Relaxed structures: HfAgCuIn

Films of HfAgCuIn with (110) faces were cut to different thicknesses. Each has the bulk's composition, and bare surfaces. The in-plane lattice was held at the bulk's, and all atoms relaxed.

HfAgCuIn (F-43m), relaxed in PBEsol:
{"group": "F-43m", "cell": {"a": 6.51}, "sites": [["Ag", "4d", 0.25, 0.25, 0.75], ["Cu", "4c", 0.25, 0.25, 0.25], ["Hf", "4a", 0, 0, 0], ["In", "4b", 0, 0, 0.5]]}

The (110) surface of HfAgCuIn (F-43m), 6.9 Å film, relaxed in r2SCAN:
12
Lattice="6.5517 0 0 0 4.6328 0 0 0 17.5989" pbc="T T F"
Ag 1.659 0 6.167
In 6.493 2.316 6.266
Cu 4.847 0 6.619
Hf 3.243 2.316 6.746
Hf 0.153 0 8.799
In 3.255 0 8.799
Cu 1.531 2.316 8.799
Ag 5.165 2.316 8.799
Hf 3.243 2.316 10.853
Cu 4.847 0 10.98
In 6.493 2.316 11.333
Ag 1.659 0 11.432

The (110) surface of HfAgCuIn (F-43m), 6.9 Å film, relaxed in PBEsol:
12
Lattice="6.5096 0 0 0 4.603 0 0 0 17.5989" pbc="T T F"
Ag 1.65 0 6.238
In 6.459 2.301 6.294
Cu 4.82 0 6.625
Hf 3.232 2.301 6.729
Hf 0.132 0 8.799
In 3.225 0 8.799
Cu 1.529 2.301 8.799
Ag 5.103 2.301 8.799
Hf 3.232 2.301 10.87
Cu 4.82 0 10.974
In 6.459 2.301 11.305
Ag 1.65 0 11.361

The (110) surface of HfAgCuIn (F-43m), 9.2 Å film, relaxed in r2SCAN:
16
Lattice="6.5517 0 0 0 4.6328 0 0 0 19.8984" pbc="T T F"
Ag 1.716 0 6.068
In 6.516 2.316 6.368
Cu 4.761 0 6.551
Hf 3.202 2.316 6.628
Hf 0.109 0 8.62
In 3.275 0 8.798
Ag 4.956 2.316 8.837
Cu 1.672 2.316 8.892
Cu 4.948 0 11.006
Ag 1.68 0 11.061
In 6.551 2.316 11.1
Hf 3.384 2.316 11.279
Hf 6.478 0 13.27
Cu 1.485 2.316 13.348
In 3.24 0 13.53
Ag 4.992 2.316 13.831

The (110) surface of HfAgCuIn (F-43m), 9.2 Å film, relaxed in PBEsol:
16
Lattice="6.5096 0 0 0 4.603 0 0 0 19.8984" pbc="T T F"
Ag 1.701 0 6.255
In 6.469 2.301 6.368
Cu 4.751 0 6.583
Hf 3.232 2.301 6.615
Hf 0.071 0 8.693
In 3.248 0 8.816
Cu 1.646 2.301 8.846
Ag 4.919 2.301 8.82
Ag 1.664 0 11.078
Cu 4.901 0 11.052
In 6.503 2.301 11.082
Hf 3.326 2.301 11.205
Hf 6.487 0 13.283
Cu 1.497 2.301 13.315
In 3.215 0 13.53
Ag 4.956 2.301 13.644

The (110) surface of HfAgCuIn (F-43m), 11.5 Å film, relaxed in r2SCAN:
20
Lattice="6.5517 0 0 0 4.6328 0 0 0 22.1979" pbc="T T F"
Ag 1.724 0 5.983
In 6.494 2.316 6.29
Cu 4.705 0 6.559
Hf 3.147 2.316 6.714
Hf 0.144 0 8.518
Ag 5.053 2.316 8.809
In 3.298 0 8.867
Cu 1.601 2.316 8.878
Ag 1.539 0 11.099
Cu 5.028 0 11.099
In 0.024 2.316 11.099
Hf 3.318 2.316 11.099
In 3.298 0 13.331
Cu 1.601 2.316 13.32
Ag 5.053 2.316 13.389
Hf 0.144 0 13.68
Hf 3.147 2.316 15.484
Cu 4.705 0 15.639
In 6.494 2.316 15.908
Ag 1.724 0 16.214

The (110) surface of HfAgCuIn (F-43m), 11.5 Å film, relaxed in PBEsol:
20
Lattice="6.5096 0 0 0 4.603 0 0 0 22.1979" pbc="T T F"
Ag 1.708 0 6.1
In 6.456 2.301 6.33
Cu 4.691 0 6.579
Hf 3.16 2.301 6.724
Hf 0.118 0 8.568
Ag 5.005 2.301 8.833
In 3.269 0 8.872
Cu 1.588 2.301 8.877
Ag 1.541 0 11.099
Cu 4.996 0 11.099
In 0.026 2.301 11.099
Hf 3.289 2.301 11.099
In 3.269 0 13.326
Cu 1.588 2.301 13.321
Ag 5.005 2.301 13.365
Hf 0.118 0 13.629
Hf 3.16 2.301 15.474
Cu 4.691 0 15.619
In 6.456 2.301 15.868
Ag 1.708 0 16.098

The (110) surface of HfAgCuIn (F-43m), 13.8 Å film, relaxed in r2SCAN (doubtful: the cells may differ in a second way, such as a distortion that only some of them made, so their differences needn't come from the stated change):
24
Lattice="6.5517 0 0 0 4.6328 0 0 0 24.4974" pbc="T T F"
Ag 1.772 0 5.708
In 6.276 2.316 6.114
Cu 4.587 0 6.438
Hf 2.996 2.316 6.841
Hf 0.316 0 8.086
In 3.45 0 8.857
Ag 5.267 2.316 8.871
Cu 1.492 2.316 9.023
Ag 1.445 0 10.801
Cu 5.104 0 10.987
Hf 3.338 2.316 11.029
In 6.542 2.316 11.401
In 3.266 0 13.096
Hf 0.063 0 13.468
Cu 1.828 2.316 13.51
Ag 4.721 2.316 13.696
Cu 4.768 0 15.475
Ag 1.992 0 15.627
In 0.174 2.316 15.64
Hf 3.592 2.316 16.412
Hf 6.272 0 17.656
Cu 1.311 2.316 18.059
In 3 0 18.383
Ag 5.048 2.316 18.789

The (110) surface of HfAgCuIn (F-43m), 13.8 Å film, relaxed in PBEsol (doubtful: the cells may differ in a second way, such as a distortion that only some of them made, so their differences needn't come from the stated change):
24
Lattice="6.5096 0 0 0 4.603 0 0 0 24.4974" pbc="T T F"
Ag 1.739 0 5.843
In 6.28 2.301 6.205
Cu 4.566 0 6.47
Hf 3.013 2.301 6.874
Hf 0.244 0 8.204
In 3.395 0 8.867
Ag 5.204 2.301 8.925
Cu 1.476 2.301 9.043
Ag 1.46 0 10.844
Cu 5.101 0 10.941
Hf 3.314 2.301 11.044
In 0.012 2.301 11.418
In 3.267 0 13.079
Hf 0.059 0 13.453
Cu 1.846 2.301 13.556
Ag 4.714 2.301 13.653
Cu 4.731 0 15.455
Ag 1.949 0 15.573
In 0.14 2.301 15.631
Hf 3.498 2.301 16.294
Hf 6.268 0 17.623
Cu 1.311 2.301 18.027
In 3.025 0 18.293
Ag 4.993 2.301 18.654
